Relaxed structures: MnCoPb

Films of MnCoPb with (11-20) faces were cut to different thicknesses. Each has the bulk's composition, and bare surfaces. The in-plane lattice was held at the bulk's, and all atoms relaxed.

The (11-20) surface of MnCoPb (P63/mmc), 4.5 Å film, spin-polarized, relaxed in PBE (Quantum ESPRESSO):
12
Lattice="5.5731 0 0 0 7.773 0 0 0 15.2459" pbc="T T F"
Pb 4.18 1.476 5.797
Pb 1.393 6.297 5.797
Co 1.393 1.745 6.896
Co 4.18 6.028 6.896
Mn 0 3.887 7.224
Mn 2.787 3.887 7.224
Mn 0 0 8.021
Mn 2.787 0 8.021
Co 4.18 2.142 8.35
Co 1.393 5.631 8.35
Pb 1.393 2.41 9.449
Pb 4.18 5.363 9.449

The (11-20) surface of MnCoPb (P63/mmc), 6.7 Å film, spin-polarized, relaxed in PBE (Quantum ESPRESSO):
18
Lattice="5.5731 0 0 0 7.773 0 0 0 17.4917" pbc="T T F"
Pb 4.18 1.471 6.099
Pb 1.393 6.302 6.099
Co 1.393 1.065 6.643
Co 4.18 6.708 6.643
Mn 0 3.887 6.778
Mn 2.787 3.887 6.778
Mn 0 0 8.746
Mn 2.787 0 8.746
Pb 1.393 2.497 8.746
Co 4.18 2.591 8.746
Co 1.393 5.182 8.746
Pb 4.18 5.276 8.746
Mn 0 3.887 10.714
Mn 2.787 3.887 10.714
Co 1.393 1.065 10.849
Co 4.18 6.708 10.849
Pb 4.18 1.471 11.393
Pb 1.393 6.302 11.393

The (11-20) surface of MnCoPb (P63/mmc), 9.0 Å film, spin-polarized, relaxed in PBE (Quantum ESPRESSO):
24
Lattice="5.5731 0 0 0 7.773 0 0 0 19.7376" pbc="T T F"
Pb 4.18 1.205 5.609
Pb 1.393 6.568 5.609
Co 1.393 1.659 6.786
Mn 0 3.887 6.784
Mn 2.787 3.887 6.784
Co 4.18 6.114 6.786
Mn 0 0 8.059
Mn 2.787 0 8.059
Co 4.18 2.216 8.087
Co 1.393 5.557 8.087
Pb 1.393 2.786 9.166
Pb 4.18 4.987 9.166
Pb 4.18 1.1 10.572
Pb 1.393 6.673 10.572
Co 1.393 1.671 11.651
Mn 0 3.887 11.679
Mn 2.787 3.887 11.679
Co 4.18 6.102 11.651
Mn 0 0 12.953
Mn 2.787 0 12.953
Co 4.18 2.228 12.951
Co 1.393 5.545 12.951
Pb 1.393 2.682 14.129
Pb 4.18 5.091 14.129
